Relaxed structures: Ti2PtNiSi2

Films of Ti2PtNiSi2 with (010) faces were cut to different thicknesses. Each has the bulk's composition, and bare surfaces. Indices refer to the conventional cell of the ordered crystal (P21/m). The in-plane lattice was held at the bulk's, and all atoms relaxed.

The (010) surface of Ti2PtNiSi2 (P21/m), 3.7 Å film, relaxed in PBEsol (VASP):
12
Lattice="7.1354 0.0001 0 -0.0398 6.2076 0 0 0 14.8534" pbc="T T F"
Si 0.408 4.935 6.209
Pt 0.442 1.3 6.362
Si 3.197 1.771 6.417
Ni 2.8 4.188 6.389
Ti 5.115 0.012 6.93
Ti 5.576 3.056 6.895
Ti 1.98 6.196 7.923
Ti 1.519 3.152 7.959
Si 3.898 4.437 8.437
Ni 4.295 2.02 8.464
Pt 6.653 4.908 8.491
Si 6.687 1.272 8.644
